Relaxed structures: InSe

A uniaxial stress strained a sheet of InSe along a shortest lattice vector. Positive strain is tensile. The atoms and the rest of the lattice relaxed, so that the only stress is the imposed one.

A sheet of InSe, +1% uniaxial strain along a shortest lattice vector, relaxed in PBEsol (GPAW):
4
Lattice="4.0425 0 0 -2.0213 5.5158 0 0 0 16.0866" pbc="T T F"
Se 2.021 2.382 6.364
In 0 1.34 7.723
In 2.021 4.176 8.363
Se 0 3.134 9.722

A sheet of InSe, +2% uniaxial strain along a shortest lattice vector, relaxed in PBEsol (GPAW):
4
Lattice="4.0826 0 0 -2.0413 5.5117 0 0 0 16.0866" pbc="T T F"
Se 2.041 2.369 6.374
In 0 1.341 7.724
In 2.041 4.171 8.363
Se 0 3.143 9.712

A sheet of InSe, +4% uniaxial strain along a shortest lattice vector, relaxed in PBEsol (GPAW):
4
Lattice="4.1626 0 0 -2.0813 5.5056 0 0 0 16.0866" pbc="T T F"
Se 2.081 2.343 6.394
In 0 1.342 7.726
In 2.081 4.163 8.36
Se 0 3.162 9.692

A sheet of InSe, +4% uniaxial strain along a shortest lattice vector, other dimensions held, relaxed in PBEsol (GPAW):
4
Lattice="4.1626 0 0 -2.0813 5.5207 0 0 0 16.0866" pbc="T T F"
Se 2.081 2.348 6.398
In 0 1.345 7.73
In 2.081 4.176 8.357
Se 0 3.173 9.689
